Relaxed structures: Co2FeSi

In Co2FeSi, one Si atom in 8 was replaced by Al, Ga or In. All runs used one cell of 32 atoms, in which the atoms and the lattice relaxed.

Al substituting for Si in Co2FeSi (Fm-3m), 1 in 8, spin-polarized, relaxed in PBE (VASP):
{"group": "Fm-3m", "cell": {"a": 11.262}, "sites": [["Al", "4b", 0, 0, 0.5], ["Co", "32f", 0.1245, 0.1245, 0.1245], ["Co", "32f", 0.127, 0.127, 0.373], ["Fe", "8c", 0.25, 0.25, 0.25], ["Fe", "24e", 0, 0, 0.2511], ["Si", "4a", 0, 0, 0], ["Si", "24d", 0, 0.25, 0.25]]}

Ga substituting for Si in Co2FeSi (Fm-3m), 1 in 8, spin-polarized, relaxed in PBE (VASP):
{"group": "Fm-3m", "cell": {"a": 11.268}, "sites": [["Co", "32f", 0.1244, 0.1244, 0.1244], ["Co", "32f", 0.1274, 0.1274, 0.3726], ["Fe", "8c", 0.25, 0.25, 0.25], ["Fe", "24e", 0, 0, 0.2507], ["Ga", "4b", 0, 0, 0.5], ["Si", "4a", 0, 0, 0], ["Si", "24d", 0, 0.25, 0.25]]}

In substituting for Si in Co2FeSi (Fm-3m), 1 in 8, spin-polarized, relaxed in PBE (VASP):
{"group": "Fm-3m", "cell": {"a": 11.337}, "sites": [["Co", "32f", 0.1241, 0.1241, 0.1241], ["Co", "32f", 0.1307, 0.1307, 0.3693], ["Fe", "8c", 0.25, 0.25, 0.25], ["Fe", "24e", 0, 0, 0.249], ["In", "4b", 0, 0, 0.5], ["Si", "4a", 0, 0, 0], ["Si", "24d", 0, 0.25, 0.25]]}
